Relaxed structures: Na2HCl

Biaxial strain was applied to Na2HCl in the (10-10) plane. Positive strain is tensile. Indices refer to the conventional cell of the ordered crystal (R-3m). On the cubic axes of the simpler crystal in which H and Cl aren't told apart, (10-10) is of the type {211}. The atoms and the rest of the lattice relaxed, so that the only stress is the imposed one.

Na2HCl (R-3m), relaxed in PBE (VASP):
{"group": "R-3m", "cell": {"a": 3.775, "c": 18.506}, "sites": [["Cl", "3b", 0, 0, 0.5], ["H", "3a", 0, 0, 0], ["Na", "6c", 0, 0, 0.2595]]}

Na2HCl (R-3m), relaxed in PBEsol+D3(BJ) (SIESTA):
{"group": "R-3m", "cell": {"a": 3.65, "c": 17.978}, "sites": [["Cl", "3b", 0, 0, 0.5], ["H", "3a", 0, 0, 0], ["Na", "6c", 0, 0, 0.2609]]}

Na2HCl (R-3m), -1% biaxial strain in the (10-10) plane, relaxed in PBE (VASP):
{"group": "C2/m", "cell": {"a": 6.593, "b": 3.738, "c": 6.5, "beta": 110.02}, "sites": [["Cl", "2d", 0, 0.5, 0.5], ["H", "2a", 0, 0, 0], ["Na", "4i", 0.237, 0.5, 0.2209]]}

Na2HCl (R-3m), -1% biaxial strain in the (10-10) plane, relaxed in PBEsol (GPAW):
{"group": "C2/m", "cell": {"a": 6.48, "b": 3.675, "c": 6.404, "beta": 109.83}, "sites": [["Cl", "2d", 0, 0.5, 0.5], ["H", "2a", 0, 0, 0], ["Na", "4i", 0.2373, 0.5, 0.2203]]}

Na2HCl (R-3m), -1% biaxial strain in the (10-10) plane, relaxed in PBEsol+D3(BJ) (SIESTA):
{"group": "C2/m", "cell": {"a": 6.368, "b": 3.613, "c": 6.303, "beta": 109.68}, "sites": [["Cl", "2d", 0, 0.5, 0.5], ["H", "2a", 0, 0, 0], ["Na", "4i", 0.2366, 0.5, 0.2164]]}

Na2HCl (R-3m), -0.5% biaxial strain in the (10-10) plane, relaxed in PBE (VASP):
{"group": "C2/m", "cell": {"a": 6.565, "b": 3.756, "c": 6.521, "beta": 109.73}, "sites": [["Cl", "2d", 0, 0.5, 0.5], ["H", "2a", 0, 0, 0], ["Na", "4i", 0.2388, 0.5, 0.2213]]}

Na2HCl (R-3m), -0.5% biaxial strain in the (10-10) plane, relaxed in PBEsol (GPAW):
{"group": "C2/m", "cell": {"a": 6.454, "b": 3.693, "c": 6.428, "beta": 109.61}, "sites": [["Cl", "2d", 0, 0.5, 0.5], ["H", "2a", 0, 0, 0], ["Na", "4i", 0.2388, 0.5, 0.2207]]}

Na2HCl (R-3m), -0.5% biaxial strain in the (10-10) plane, relaxed in PBEsol+D3(BJ) (SIESTA):
{"group": "C2/m", "cell": {"a": 6.344, "b": 3.631, "c": 6.329, "beta": 109.52}, "sites": [["Cl", "2d", 0, 0.5, 0.5], ["H", "2a", 0, 0, 0], ["Na", "4i", 0.2378, 0.5, 0.2168]]}

Na2HCl (R-3m), +0.5% biaxial strain in the (10-10) plane, relaxed in PBE (VASP):
{"group": "C2/m", "cell": {"a": 6.514, "b": 3.794, "c": 6.564, "beta": 109.19}, "sites": [["Cl", "2d", 0, 0.5, 0.5], ["H", "2a", 0, 0, 0], ["Na", "4i", 0.2422, 0.5, 0.222]]}

Na2HCl (R-3m), +0.5% biaxial strain in the (10-10) plane, relaxed in PBEsol (GPAW):
{"group": "C2/m", "cell": {"a": 6.405, "b": 3.73, "c": 6.475, "beta": 109.19}, "sites": [["Cl", "2d", 0, 0.5, 0.5], ["H", "2a", 0, 0, 0], ["Na", "4i", 0.2419, 0.5, 0.2215]]}

Na2HCl (R-3m), +0.5% biaxial strain in the (10-10) plane, relaxed in PBEsol+D3(BJ) (SIESTA):
{"group": "C2/m", "cell": {"a": 6.299, "b": 3.668, "c": 6.382, "beta": 109.27}, "sites": [["Cl", "2d", 0, 0.5, 0.5], ["H", "2a", 0, 0, 0], ["Na", "4i", 0.2401, 0.5, 0.218]]}

Na2HCl (R-3m), +1% biaxial strain in the (10-10) plane, relaxed in PBE (VASP):
{"group": "C2/m", "cell": {"a": 6.489, "b": 3.813, "c": 6.586, "beta": 108.91}, "sites": [["Cl", "2d", 0, 0.5, 0.5], ["H", "2a", 0, 0, 0], ["Na", "4i", 0.2441, 0.5, 0.2224]]}

Na2HCl (R-3m), +1% biaxial strain in the (10-10) plane, relaxed in PBEsol (GPAW):
{"group": "C2/m", "cell": {"a": 6.381, "b": 3.749, "c": 6.499, "beta": 108.98}, "sites": [["Cl", "2d", 0, 0.5, 0.5], ["H", "2a", 0, 0, 0], ["Na", "4i", 0.2435, 0.5, 0.2219]]}

Na2HCl (R-3m), +1% biaxial strain in the (10-10) plane, relaxed in PBEsol+D3(BJ) (SIESTA):
{"group": "C2/m", "cell": {"a": 6.274, "b": 3.686, "c": 6.407, "beta": 109.09}, "sites": [["Cl", "2d", 0, 0.5, 0.5], ["H", "2a", 0, 0, 0], ["Na", "4i", 0.2414, 0.5, 0.2181]]}

Na2HCl (R-3m), +1% biaxial strain in the (10-10) plane, other dimensions held, relaxed in PBE (VASP):
{"group": "C2/m", "cell": {"a": 6.539, "b": 3.813, "c": 6.601, "beta": 109.28}, "sites": [["Cl", "2d", 0, 0.5, 0.5], ["H", "2a", 0, 0, 0], ["Na", "4i", 0.2424, 0.5, 0.2227]]}

Na2HCl (R-3m), +1% biaxial strain in the (10-10) plane, other dimensions held, relaxed in PBEsol (GPAW):
{"group": "C2/m", "cell": {"a": 6.429, "b": 3.749, "c": 6.509, "beta": 109.22}, "sites": [["Cl", "2d", 0, 0.5, 0.5], ["H", "2a", 0, 0, 0], ["Na", "4i", 0.2422, 0.5, 0.2223]]}

Na2HCl (R-3m), +1% biaxial strain in the (10-10) plane, other dimensions held, relaxed in PBEsol+D3(BJ) (SIESTA):
{"group": "C2/m", "cell": {"a": 6.321, "b": 3.686, "c": 6.411, "beta": 109.19}, "sites": [["Cl", "2d", 0, 0.5, 0.5], ["H", "2a", 0, 0, 0], ["Na", "4i", 0.2407, 0.5, 0.2185]]}
